Relaxed structures: AlGa2SbAs2

Biaxial strain was applied to AlGa2SbAs2 in the (10-10) plane. Positive strain is tensile. Indices refer to the conventional cell of the ordered crystal (P3m1). The atoms and the rest of the lattice relaxed, so that the only stress is the imposed one.

AlGa2SbAs2 (P3m1), +1% biaxial strain in the (10-10) plane, relaxed in PBEsol (VASP):
{"group": "Cm", "cell": {"a": 7.083, "b": 4.159, "c": 10.204, "beta": 90.3}, "sites": [["Al", "2a", 0.0003, 0, 0.0137], ["As", "2a", 0.1658, 0.5, 0.0902], ["As", "2a", 0.3324, 0, 0.4105], ["Ga", "2a", 0.1668, 0.5, 0.3338], ["Ga", "2a", 0.3349, 0, 0.6515], ["Sb", "2a", 0.4997, 0.5, 0.7504]]}

AlGa2SbAs2 (P3m1), +2% biaxial strain in the (10-10) plane, relaxed in PBEsol (VASP):
{"group": "Cm", "cell": {"a": 7.042, "b": 4.2, "c": 10.305, "beta": 90.58}, "sites": [["Al", "2a", 0.0007, 0, 0.0133], ["As", "2a", 0.1651, 0.5, 0.0906], ["As", "2a", 0.3317, 0, 0.411], ["Ga", "2a", 0.167, 0.5, 0.3335], ["Ga", "2a", 0.3361, 0, 0.6512], ["Sb", "2a", 0.4994, 0.5, 0.7504]]}

AlGa2SbAs2 (P3m1), +3% biaxial strain in the (10-10) plane, relaxed in PBEsol (VASP):
{"group": "Cm", "cell": {"a": 7.001, "b": 4.241, "c": 10.406, "beta": 90.86}, "sites": [["Al", "2a", 0.0008, 0, 0.0131], ["As", "2a", 0.1643, 0.5, 0.0911], ["As", "2a", 0.3311, 0, 0.4113], ["Ga", "2a", 0.1672, 0.5, 0.3333], ["Ga", "2a", 0.3374, 0, 0.6508], ["Sb", "2a", 0.4993, 0.5, 0.7505]]}

AlGa2SbAs2 (P3m1), +3% biaxial strain in the (10-10) plane, other dimensions held, relaxed in PBEsol (VASP):
{"group": "Cm", "cell": {"a": 7.132, "b": 4.241, "c": 10.406, "beta": 90.0}, "sites": [["Al", "2a", 0.0011, 0, 0.0132], ["As", "2a", 0.1655, 0.5, 0.0906], ["As", "2a", 0.3319, 0, 0.4113], ["Ga", "2a", 0.1672, 0.5, 0.3335], ["Ga", "2a", 0.3357, 0, 0.6516], ["Sb", "2a", 0.4986, 0.5, 0.7499]]}
